Relaxed structures: SnSi4Ge5

In SnSi4Ge5, one Si atom in 12 (site 1 of 4) was replaced by B, Al or Sb. All runs used one cell of 30 atoms, in which the atoms and the lattice relaxed.

SnSi4Ge5 (Cm), relaxed in PBEsol (VASP):
{"group": "Cm", "cell": {"a": 13.217, "b": 3.996, "c": 9.769, "beta": 119.43}, "sites": [["Ge", "2a", 0.1044, 0.5, 0.6711], ["Ge", "2a", 0.1973, 0, 0.0542], ["Ge", "2a", 0.3153, 0.5, 0.4536], ["Ge", "2a", 0.397, 0, 0.845], ["Ge", "2a", 0.4864, 0.5, 0.2261], ["Si", "2a", 0.203, 0, 0.8113], ["Si", "2a", 0.2963, 0.5, 0.1967], ["Si", "2a", 0.404, 0, 0.6033], ["Si", "2a", 0.4955, 0.5, 0.9883], ["Sn", "2a", 0.1007, 0.5, 0.4003]]}

B substituting for Si (site 1 of 4) in SnSi4Ge5 (Cm), 1 in 12, relaxed in PBEsol (VASP):
30
Lattice="3.2101 -5.9061 5.7065 3.2101 5.9061 5.7065 -9.6948 0 0.0224" pbc="T T T"
B -0.096 0 0.054
Ge -7.7 0 0.181
Ge -4.16 0 2.047
Si -6.546 0 2.283
Si 0.061 -1.957 3.334
Si 0.061 1.957 3.334
Ge -7.229 -1.97 3.477
Ge -7.229 1.97 3.477
Ge -0.666 -3.935 4.498
Sn -3.252 0 4.506
Ge -0.637 0 4.528
Ge -0.666 3.935 4.498
Sn -3.274 -3.982 4.611
Sn -3.274 3.982 4.611
Si 3.116 -2.02 5.771
Si 3.116 2.02 5.771
Ge -4.207 -1.945 5.924
Ge -4.207 1.945 5.924
Ge 2.446 -4.146 6.764
Si 0.036 -3.95 6.78
Si -0.007 0 6.839
Si 0.036 3.95 6.78
Ge 2.446 4.146 6.764
Ge 2.396 0 6.899
Ge -0.875 -1.996 7.84
Ge -0.875 1.996 7.84
Si -3.255 -1.926 8.109
Si -3.255 1.926 8.109
Si 3.353 0 9.114
Ge -3.929 0 9.434

Al substituting for Si (site 1 of 4) in SnSi4Ge5 (Cm), 1 in 12, relaxed in PBEsol (VASP):
30
Lattice="3.2553 -5.9818 5.7828 3.2553 5.9818 5.7828 -9.8005 0 0.0053" pbc="T T T"
Al -0.109 0 0.039
Ge -7.472 0 0.193
Ge -4.118 0 2.171
Si -6.505 0 2.363
Si 0.085 -2.012 3.438
Si 0.085 2.012 3.438
Ge -7.298 -1.994 3.501
Ge -7.298 1.994 3.501
Sn -3.243 -4.016 4.593
Ge -0.623 -3.992 4.605
Sn -3.255 0 4.636
Ge -0.637 0 4.567
Sn -3.243 4.016 4.593
Ge -0.623 3.992 4.605
Si 3.154 -1.991 5.839
Si 3.154 1.991 5.839
Ge -4.255 -2.025 5.925
Ge -4.255 2.025 5.925
Si -0.001 -3.971 6.928
Si -0.015 0 6.88
Si -0.001 3.971 6.928
Ge 2.397 -3.952 7.002
Ge 2.395 0 6.969
Ge 2.397 3.952 7.002
Ge -0.926 -1.98 7.92
Ge -0.926 1.98 7.92
Si -3.32 -1.988 8.117
Si -3.32 1.988 8.117
Ge -4.069 0 9.238
Si 3.337 0 9.202

Sb substituting for Si (site 1 of 4) in SnSi4Ge5 (Cm), 1 in 12, relaxed in PBEsol (VASP) (doubtful):
30
Lattice="3.2702 -6.0913 5.7897 3.2702 6.0913 5.7897 -9.8115 0 -0.0139" pbc="T T T"
Ge -7.277 0 0.142
Sb -0.095 0 0.056
Ge -4.117 0 2.169
Si -6.508 0 2.398
Ge -7.288 -2.026 3.487
Si 0.108 -2.037 3.48
Ge -7.288 2.026 3.487
Si 0.108 2.037 3.48
Ge -0.61 -4.06 4.584
Sn -3.245 -4.023 4.576
Ge -0.64 0 4.563
Sn -3.245 4.023 4.576
Ge -0.61 4.06 4.584
Sn -3.269 0 4.655
Si 3.181 -1.989 5.84
Si 3.181 1.989 5.84
Ge -4.24 -2.045 5.924
Ge -4.24 2.045 5.924
Si -0.048 -4.052 6.917
Si -0.014 0 6.875
Si -0.048 4.052 6.917
Ge 2.396 0 6.973
Ge 2.353 -3.885 7.082
Ge 2.353 3.885 7.082
Ge -0.896 -2.011 7.899
Ge -0.896 2.011 7.899
Si -3.287 -2.063 8.111
Si -3.287 2.063 8.111
Ge -4.095 0 9.066
Si 3.316 0 9.217
